PbSb2SnO6 (R3)

This crystal was modelled from PbBi2SnO6 (R3) by replacing Bi by Sb.

Structure relaxed by PBEsol in our DFT code. Relaxed separately: the hybrid HSE06 (our DFT code) and the machine-learned potential MACE-MPA-0+D3(BJ).

Computing times, on virtual CPUs of a shared AMD EPYC server
Method | k-points | One run
PBEsol (our DFT code) | 5×5×5 | 36 s on 1 CPU
r2SCAN (our DFT code) | 5×5×5 | 26 s on 1 CPU
B1WC (VASP) | 3×3×3 | not given
HSE06 (our DFT code) | 3×3×3 | 72 s on 1 CPU
MACE-MPA-0+D3(BJ) | n/a | under 1 s on 1 CPU
One run is the wall time to compute the 10-atom cell from scratch, at fixed geometry with those k-points, plus any analysis of its bands, orbitals and charges, which differs between methods. Semilocal runs correct the energies, forces and stresses of B1WC (VASP) and HSE06 (our DFT code) for a coarse k-mesh, and a single run's time leaves them out.

An atom moved by 0.8 Å as the cell relaxed, so its bonds may not be those that it was built with. The relaxed crystal lies within 0.1 Å of the higher symmetry R3m. In a test of crystals so near a higher symmetry, about one in twenty had stopped over 1 meV per atom short of its minimum. Spin-orbit coupling is left out of the properties listed below, though the crystal holds Pb and Sb. The HSE06 k-mesh is coarse, which can put its gap about 0.05 eV off.

Band gap (eV): PBEsol gives 1.85, HSE06 gives 3.24
Formation energy (eV/atom): PBEsol gives −1.285, HSE06 gives −1.227, MACE-MPA-0+D3(BJ) gives −1.460
Volume per atom (Å³): PBEsol gives 18.69, HSE06 gives 19.07, MACE-MPA-0+D3(BJ) gives 18.69
Bulk modulus (GPa): HSE06 gives 50, MACE-MPA-0+D3(BJ) gives 31
Harmonic-mean electron mass (m_e): PBEsol gives 0.404, HSE06 gives 0.425

In PBEsol the gap is indirect; the valence edge is mainly O p and Pb s.

At 0 K, PBEsol finds it unstable, with imaginary vibration at the zone centre (down to 26i cm⁻¹), though r2SCAN in our DFT code finds no imaginary vibration at the zone centre.

data_PbSb2SnO6
_symmetry_space_group_name_H-M 'R3'
_symmetry_Int_Tables_number 146
_cell_length_a 6.036
_cell_length_b 6.036
_cell_length_c 17.766
_cell_angle_alpha 90
_cell_angle_beta 90
_cell_angle_gamma 120
loop_
_atom_site_label
_atom_site_fract_x
_atom_site_fract_y
_atom_site_fract_z
O1 0.163 0.3193 0.1389
O2 0.0472 0.517 0.2813
Sn1 0 0 0.5232
Pb1 0 0 0.0125
Sb1 0 0 0.2023
Sb2 0 0 0.6886